Relaxed structures: K2TlInBr4

In K2TlInBr4, every K atom was replaced by Na, Rb or Cs. Each began in the structure of K2TlInBr4, and the atoms and the lattice relaxed within its symmetry.

K2TlInBr4 (P2/m), relaxed in PBEsol:
{"group": "P2/m", "cell": {"a": 8.013, "b": 4.628, "c": 8.05, "beta": 109.39}, "sites": [["Br", "2m", 0.2521, 0, 0.7529], ["Br", "2n", 0.2504, 0.5, 0.2477], ["In", "1g", 0.5, 0, 0.5], ["K", "1a", 0, 0, 0], ["K", "1e", 0.5, 0.5, 0], ["Tl", "1f", 0, 0.5, 0.5]]}

K2TlInBr4 (P2/m), relaxed in r2SCAN+SOC:
{"group": "P2/m", "cell": {"a": 8.104, "b": 4.68, "c": 8.178, "beta": 109.3}, "sites": [["Br", "2m", 0.2524, 0, 0.7556], ["Br", "2n", 0.2488, 0.5, 0.2447], ["In", "1g", 0.5, 0, 0.5], ["K", "1a", 0, 0, 0], ["K", "1e", 0.5, 0.5, 0], ["Tl", "1f", 0, 0.5, 0.5]]}

Na2TlInBr4 (P2/m), relaxed in r2SCAN:
{"group": "P2/m", "cell": {"a": 7.567, "b": 4.37, "c": 7.995, "beta": 108.39}, "sites": [["Br", "2m", 0.2623, 0, 0.7836], ["Br", "2n", 0.24, 0.5, 0.2166], ["In", "1g", 0.5, 0, 0.5], ["Na", "1a", 0, 0, 0], ["Na", "1e", 0.5, 0.5, 0], ["Tl", "1f", 0, 0.5, 0.5]]}

Na2TlInBr4 (P2/m), relaxed in PBEsol:
{"group": "P2/m", "cell": {"a": 7.529, "b": 4.347, "c": 7.84, "beta": 108.67}, "sites": [["Br", "2m", 0.2613, 0, 0.7802], ["Br", "2n", 0.2414, 0.5, 0.2204], ["In", "1g", 0.5, 0, 0.5], ["Na", "1a", 0, 0, 0], ["Na", "1e", 0.5, 0.5, 0], ["Tl", "1f", 0, 0.5, 0.5]]}

Na2TlInBr4 (P2/m), relaxed in r2SCAN+SOC:
{"group": "P2/m", "cell": {"a": 7.562, "b": 4.366, "c": 7.989, "beta": 108.39}, "sites": [["Br", "2m", 0.262, 0, 0.7833], ["Br", "2n", 0.2397, 0.5, 0.2167], ["In", "1g", 0.5, 0, 0.5], ["Na", "1a", 0, 0, 0], ["Na", "1e", 0.5, 0.5, 0], ["Tl", "1f", 0, 0.5, 0.5]]}

Rb2TlInBr4 (P2/m), relaxed in PBEsol:
{"group": "P2/m", "cell": {"a": 8.184, "b": 4.74, "c": 8.207, "beta": 109.54}, "sites": [["Br", "2m", 0.26, 0, 0.7522], ["Br", "2n", 0.2606, 0.5, 0.2546], ["In", "1g", 0.5, 0, 0.5], ["Rb", "1a", 0, 0, 0], ["Rb", "1f", 0, 0.5, 0.5], ["Tl", "1e", 0.5, 0.5, 0]]}

Rb2TlInBr4 (P2/m), relaxed in r2SCAN+SOC:
{"group": "P2/m", "cell": {"a": 8.3, "b": 4.812, "c": 8.332, "beta": 109.56}, "sites": [["Br", "2m", 0.2582, 0, 0.7523], ["Br", "2n", 0.2585, 0.5, 0.2533], ["In", "1g", 0.5, 0, 0.5], ["Rb", "1a", 0, 0, 0], ["Rb", "1f", 0, 0.5, 0.5], ["Tl", "1e", 0.5, 0.5, 0]]}

Cs2TlInBr4 (P2/m), relaxed in PBEsol:
{"group": "P2/m", "cell": {"a": 8.379, "b": 4.856, "c": 8.409, "beta": 109.55}, "sites": [["Br", "2m", 0.275, 0, 0.7573], ["Br", "2n", 0.2755, 0.5, 0.2595], ["Cs", "1a", 0, 0, 0], ["Cs", "1f", 0, 0.5, 0.5], ["In", "1g", 0.5, 0, 0.5], ["Tl", "1e", 0.5, 0.5, 0]]}

Cs2TlInBr4 (P2/m), relaxed in r2SCAN+SOC:
{"group": "P2/m", "cell": {"a": 8.502, "b": 4.948, "c": 8.569, "beta": 109.64}, "sites": [["Br", "2m", 0.275, 0, 0.758], ["Br", "2n", 0.2754, 0.5, 0.2588], ["Cs", "1a", 0, 0, 0], ["Cs", "1f", 0, 0.5, 0.5], ["In", "1g", 0.5, 0, 0.5], ["Tl", "1e", 0.5, 0.5, 0]]}

Rb2TlInBr4 (P2/m), held on the lattice of K2TlInBr4, relaxed in r2SCAN:
{"group": "P2/m", "cell": {"a": 8.108, "b": 4.683, "c": 8.187, "beta": 109.29}, "sites": [["Br", "2m", 0.2488, 0, 0.7433], ["Br", "2n", 0.2534, 0.5, 0.2573], ["In", "1g", 0.5, 0, 0.5], ["Rb", "1a", 0, 0, 0], ["Rb", "1e", 0.5, 0.5, 0], ["Tl", "1f", 0, 0.5, 0.5]]}

Rb2TlInBr4 (P2/m), held on the lattice of K2TlInBr4, relaxed in PBEsol:
{"group": "P2/m", "cell": {"a": 8.013, "b": 4.628, "c": 8.05, "beta": 109.39}, "sites": [["Br", "2m", 0.2483, 0, 0.7414], ["Br", "2n", 0.2543, 0.5, 0.2593], ["In", "1g", 0.5, 0, 0.5], ["Rb", "1a", 0, 0, 0], ["Rb", "1e", 0.5, 0.5, 0], ["Tl", "1f", 0, 0.5, 0.5]]}

Rb2TlInBr4 (P2/m), held on the lattice of K2TlInBr4, relaxed in r2SCAN+SOC:
{"group": "P2/m", "cell": {"a": 8.104, "b": 4.68, "c": 8.178, "beta": 109.3}, "sites": [["Br", "2m", 0.2483, 0, 0.7429], ["Br", "2n", 0.2532, 0.5, 0.2575], ["In", "1g", 0.5, 0, 0.5], ["Rb", "1a", 0, 0, 0], ["Rb", "1e", 0.5, 0.5, 0], ["Tl", "1f", 0, 0.5, 0.5]]}
